NiNbO3 (R-3c)

NiNbO3 was derived from CrWO3 (R-3c) by replacing W by Nb, then replacing Cr by Ni.

Method
Structure relaxed by r2SCAN in the program VASP. Relaxed separately: PBEsol (GPAW) and the machine-learned potential PET-OMat-S.

Computing times, on virtual CPUs of a shared Intel Xeon server
Method | k-points | One run
r2SCAN (VASP) | 7×7×7 | not given
PBEsol (GPAW) | 7×7×7 | 3.9 min on 8 CPUs
v2-sregTM (VASP) | 7×7×7 | not given
SCAN (GPAW) | 7×7×7 | 23 min on 8 CPUs
HSE06 (VASP) | 4×4×4 | not given
PET-OMat-S | n/a | under 1 s on 1 CPU
One run is the wall time to compute the 10-atom cell from scratch, at fixed geometry with those k-points, plus any analysis of its bands, orbitals and charges, which differs between methods.

A machine-learned potential finds that this structure, once disturbed, distorts and gains at least 47 meV per atom. The last r2SCAN run on this cell left a stress of 1.6 GPa, so it isn't at rest in the electronic state that this run found. r2SCAN tends to overstate a metal's moments. Optical values are for the mean permittivity over polarisations, from direct transitions, broadened by 0.1 eV or more, and lack excitons, local fields and phonons. They have a k-mesh of their own (10×10×10), which can leave them a few per cent off. Free electrons have Gaussian fillings of 0.2 eV here, and an assumed damping of 0.1 eV. In tests on known metals, the reflectance of orange or red light was typically 5 points off, but up to 30 in coloured ones such as copper and gold. Where d or f shells are partly filled, semilocal DFT can put their empty levels several eV too low, or make an insulator a metal, and the spectrum is then far off. The spins were started parallel, and another order may lie lower.

Structure
The crystal is trigonal (R-3c). Its primitive cell in fractional coordinates:
a, b, c = 5.651, 5.651, 5.651 Å; α, β, γ = 54.41°, 54.41°, 54.41°
O 0.1229 0.3771 0.75
O 0.8771 0.6229 0.25
O 0.75 0.1229 0.3771
O 0.25 0.8771 0.6229
O 0.3771 0.75 0.1229
O 0.6229 0.25 0.8771
Ni 0.75 0.75 0.75
Ni 0.25 0.25 0.25
Nb 0.5 0.5 0.5
Nb 0 0 0

Properties
Method | Formation energy (eV/atom) | Spin moment per atom (μB) | Volume per atom (Å³) | Reflectance at 589 nm (%)
r2SCAN | −2.017 | 0.20 | 11.10 | 22.6
PBEsol | −1.808 | 0.20 | 10.84 | 35.9
PET-OMat-S | n/a | n/a | 11.53 | n/a

It has no band gap in r2SCAN, and the states at the Fermi level are mainly Ni d. In VASP, PBEsol gives a reflectance at 589 nm of 39.0% (while in GPAW it gives 35.9%). PBEsol+DMFT in the program w2dynamics has no result, as it moved more charge than its fixed density allows.

Stability
At 0 K, PET-OMat-S finds it unstable, with imaginary vibration at the zone centre (down to 102i cm⁻¹).